Relaxed structures: Ga2AlTe4

The Al and Ga atoms of Ga2AlTe4 were arranged in different patterns on the sites that they share. All patterns used one cell of 14 atoms with 6 of these sites, and the atoms and the lattice relaxed.

Ga2AlTe4 (Fmm2), relaxed in PBEsol (GPAW):
{"group": "Fmm2", "cell": {"a": 8.408, "b": 9.517, "c": 10.726}, "sites": [["Al", "4a", 0, 0, 0.0055], ["Ga", "8b", 0.25, 0.25, 0.2629], ["Te", "8c", 0, 0.2455, 0.6053], ["Te", "8d", 0.2322, 0, 0.3791]]}

Ga2AlTe4 (C2), relaxed in PBEsol (GPAW) (doubtful: the cells may differ in a second way, such as a distortion that only some of them made, so their differences needn't come from the stated change):
{"group": "C2", "cell": {"a": 8.426, "b": 11.948, "c": 5.948, "beta": 134.84}, "sites": [["Al", "2b", 0, 0.2499, 0.5], ["Ga", "2a", 0, 0.9988, 0], ["Ga", "2b", 0, 0.7504, 0.5], ["Te", "4c", 0.214, 0.3878, 0.4427], ["Te", "4c", 0.2304, 0.6126, 0.0138]]}
